Relaxed structures: AgAlSiS4

Biaxial strain was applied to AgAlSiS4 in the (001) plane. Positive strain is tensile. The atoms and the rest of the lattice relaxed, so that the only stress is the imposed one.

AgAlSiS4 (I-4), relaxed in N12 (VASP):
{"group": "I-4", "cell": {"a": 5.671, "c": 9.378}, "sites": [["Ag", "2a", 0, 0, 0], ["Al", "2b", 0, 0, 0.5], ["S", "8g", 0.204, 0.2538, 0.6353], ["Si", "2d", 0, 0.5, 0.75]]}

AgAlSiS4 (I-4), relaxed in r2SCAN+D4 (our DFT code):
{"group": "I-4", "cell": {"a": 5.685, "c": 9.407}, "sites": [["Ag", "2a", 0, 0, 0], ["Al", "2b", 0, 0, 0.5], ["S", "8g", 0.2086, 0.2508, 0.6371], ["Si", "2d", 0, 0.5, 0.75]]}

AgAlSiS4 (I-4), relaxed in LDA (CP2K):
{"group": "I-4", "cell": {"a": 5.498, "c": 9.51}, "sites": [["Ag", "2a", 0, 0, 0], ["Al", "2b", 0, 0, 0.5], ["S", "8g", 0.2202, 0.2459, 0.6397], ["Si", "2d", 0, 0.5, 0.75]]}

AgAlSiS4 (I-4), -0.5% biaxial strain in the (001) plane, relaxed in r2SCAN (our DFT code):
{"group": "I-4", "cell": {"a": 5.703, "c": 9.485}, "sites": [["Ag", "2a", 0, 0, 0], ["Al", "2b", 0, 0, 0.5], ["S", "8g", 0.2067, 0.252, 0.6363], ["Si", "2d", 0, 0.5, 0.75]]}

AgAlSiS4 (I-4), -0.5% biaxial strain in the (001) plane, relaxed in PBEsol (our DFT code):
{"group": "I-4", "cell": {"a": 5.58, "c": 9.567}, "sites": [["Ag", "2a", 0, 0, 0], ["Al", "2b", 0, 0, 0.5], ["S", "8g", 0.2171, 0.249, 0.6382], ["Si", "2d", 0, 0.5, 0.75]]}

AgAlSiS4 (I-4), -0.5% biaxial strain in the (001) plane, relaxed in N12 (VASP):
{"group": "I-4", "cell": {"a": 5.643, "c": 9.434}, "sites": [["Ag", "2a", 0, 0, 0], ["Al", "2b", 0, 0, 0.5], ["S", "8g", 0.205, 0.2531, 0.6357], ["Si", "2d", 0, 0.5, 0.75]]}

AgAlSiS4 (I-4), -0.5% biaxial strain in the (001) plane, relaxed in r2SCAN+D4 (our DFT code):
{"group": "I-4", "cell": {"a": 5.657, "c": 9.468}, "sites": [["Ag", "2a", 0, 0, 0], ["Al", "2b", 0, 0, 0.5], ["S", "8g", 0.2096, 0.2501, 0.6374], ["Si", "2d", 0, 0.5, 0.75]]}

AgAlSiS4 (I-4), -0.5% biaxial strain in the (001) plane, relaxed in LDA (CP2K):
{"group": "I-4", "cell": {"a": 5.471, "c": 9.566}, "sites": [["Ag", "2a", 0, 0, 0], ["Al", "2b", 0, 0, 0.5], ["S", "8g", 0.2212, 0.245, 0.64], ["Si", "2d", 0, 0.5, 0.75]]}

AgAlSiS4 (I-4), +0.5% biaxial strain in the (001) plane, relaxed in r2SCAN (our DFT code):
{"group": "I-4", "cell": {"a": 5.761, "c": 9.366}, "sites": [["Ag", "2a", 0, 0, 0], ["Al", "2b", 0, 0, 0.5], ["S", "8g", 0.2047, 0.2534, 0.6357], ["Si", "2d", 0, 0.5, 0.75]]}

AgAlSiS4 (I-4), +0.5% biaxial strain in the (001) plane, relaxed in PBEsol (our DFT code):
{"group": "I-4", "cell": {"a": 5.636, "c": 9.448}, "sites": [["Ag", "2a", 0, 0, 0], ["Al", "2b", 0, 0, 0.5], ["S", "8g", 0.2151, 0.2506, 0.6375], ["Si", "2d", 0, 0.5, 0.75]]}

AgAlSiS4 (I-4), +0.5% biaxial strain in the (001) plane, relaxed in N12 (VASP):
{"group": "I-4", "cell": {"a": 5.699, "c": 9.32}, "sites": [["Ag", "2a", 0, 0, 0], ["Al", "2b", 0, 0, 0.5], ["S", "8g", 0.2029, 0.2545, 0.6349], ["Si", "2d", 0, 0.5, 0.75]]}

AgAlSiS4 (I-4), +0.5% biaxial strain in the (001) plane, relaxed in r2SCAN+D4 (our DFT code):
{"group": "I-4", "cell": {"a": 5.714, "c": 9.345}, "sites": [["Ag", "2a", 0, 0, 0], ["Al", "2b", 0, 0, 0.5], ["S", "8g", 0.2076, 0.2515, 0.6368], ["Si", "2d", 0, 0.5, 0.75]]}

AgAlSiS4 (I-4), +0.5% biaxial strain in the (001) plane, relaxed in LDA (CP2K):
{"group": "I-4", "cell": {"a": 5.526, "c": 9.452}, "sites": [["Ag", "2a", 0, 0, 0], ["Al", "2b", 0, 0, 0.5], ["S", "8g", 0.2192, 0.2467, 0.6394], ["Si", "2d", 0, 0.5, 0.75]]}

AgAlSiS4 (I-4), +1% biaxial strain in the (001) plane, relaxed in r2SCAN (our DFT code):
{"group": "I-4", "cell": {"a": 5.789, "c": 9.305}, "sites": [["Ag", "2a", 0, 0, 0], ["Al", "2b", 0, 0, 0.5], ["S", "8g", 0.2037, 0.2541, 0.6353], ["Si", "2d", 0, 0.5, 0.75]]}

AgAlSiS4 (I-4), +1% biaxial strain in the (001) plane, relaxed in PBEsol (our DFT code):
{"group": "I-4", "cell": {"a": 5.664, "c": 9.389}, "sites": [["Ag", "2a", 0, 0, 0], ["Al", "2b", 0, 0, 0.5], ["S", "8g", 0.2141, 0.2514, 0.6372], ["Si", "2d", 0, 0.5, 0.75]]}

AgAlSiS4 (I-4), +1% biaxial strain in the (001) plane, relaxed in N12 (VASP):
{"group": "I-4", "cell": {"a": 5.728, "c": 9.261}, "sites": [["Ag", "2a", 0, 0, 0], ["Al", "2b", 0, 0, 0.5], ["S", "8g", 0.202, 0.2552, 0.6346], ["Si", "2d", 0, 0.5, 0.75]]}

AgAlSiS4 (I-4), +1% biaxial strain in the (001) plane, relaxed in r2SCAN+D4 (our DFT code):
{"group": "I-4", "cell": {"a": 5.742, "c": 9.283}, "sites": [["Ag", "2a", 0, 0, 0], ["Al", "2b", 0, 0, 0.5], ["S", "8g", 0.2067, 0.2522, 0.6365], ["Si", "2d", 0, 0.5, 0.75]]}

AgAlSiS4 (I-4), +1% biaxial strain in the (001) plane, relaxed in LDA (CP2K):
{"group": "I-4", "cell": {"a": 5.554, "c": 9.394}, "sites": [["Ag", "2a", 0, 0, 0], ["Al", "2b", 0, 0, 0.5], ["S", "8g", 0.2182, 0.2476, 0.6391], ["Si", "2d", 0, 0.5, 0.75]]}

AgAlSiS4 (I-4), +1% biaxial strain in the (001) plane, other dimensions held, relaxed in r2SCAN (our DFT code):
{"group": "I-4", "cell": {"a": 5.789, "c": 9.426}, "sites": [["Ag", "2a", 0, 0, 0], ["Al", "2b", 0, 0, 0.5], ["S", "8g", 0.2025, 0.2548, 0.6348], ["Si", "2d", 0, 0.5, 0.75]]}

AgAlSiS4 (I-4), +1% biaxial strain in the (001) plane, other dimensions held, relaxed in PBEsol (our DFT code):
{"group": "I-4", "cell": {"a": 5.664, "c": 9.508}, "sites": [["Ag", "2a", 0, 0, 0], ["Al", "2b", 0, 0, 0.5], ["S", "8g", 0.2129, 0.2522, 0.6365], ["Si", "2d", 0, 0.5, 0.75]]}

AgAlSiS4 (I-4), +1% biaxial strain in the (001) plane, other dimensions held, relaxed in N12 (VASP):
{"group": "I-4", "cell": {"a": 5.728, "c": 9.377}, "sites": [["Ag", "2a", 0, 0, 0], ["Al", "2b", 0, 0, 0.5], ["S", "8g", 0.2008, 0.2559, 0.6341], ["Si", "2d", 0, 0.5, 0.75]]}

AgAlSiS4 (I-4), +1% biaxial strain in the (001) plane, other dimensions held, relaxed in r2SCAN+D4 (our DFT code):
{"group": "I-4", "cell": {"a": 5.742, "c": 9.407}, "sites": [["Ag", "2a", 0, 0, 0], ["Al", "2b", 0, 0, 0.5], ["S", "8g", 0.2054, 0.253, 0.6359], ["Si", "2d", 0, 0.5, 0.75]]}

AgAlSiS4 (I-4), +1% biaxial strain in the (001) plane, other dimensions held, relaxed in LDA (CP2K):
{"group": "I-4", "cell": {"a": 5.554, "c": 9.51}, "sites": [["Ag", "2a", 0, 0, 0], ["Al", "2b", 0, 0, 0.5], ["S", "8g", 0.2171, 0.2484, 0.6385], ["Si", "2d", 0, 0.5, 0.75]]}
